Relaxed structures: Be4NiSi

One point defect at a time was put into Be4NiSi: Be-on-Si antisite; Ni vacancy. The perfect cell has 24 atoms. Its lattice was held, and the atoms relaxed.

A neutral Be-on-Si antisite in Be4NiSi (F-43m), 24-atom cell, relaxed in PBEsol (Quantum ESPRESSO):
{"group": "P-43m", "cell": {"a": 5.932}, "sites": [["Be", "1a", 0, 0, 0], ["Be", "4e", 0.3749, 0.3749, 0.3749], ["Be", "12i", 0.1226, 0.1226, 0.3726], ["Ni", "4e", 0.2522, 0.2522, 0.7478], ["Si", "3c", 0, 0.5, 0.5]]}

A neutral Ni vacancy in Be4NiSi (F-43m), 24-atom cell, relaxed in PBEsol (Quantum ESPRESSO):
{"group": "P-43m", "cell": {"a": 5.932}, "sites": [["Be", "4e", 0.1255, 0.1255, 0.1255], ["Be", "12i", 0.1239, 0.3738, 0.3738], ["Ni", "3d", 0, 0, 0.5], ["Si", "4e", 0.2522, 0.2522, 0.7478]]}
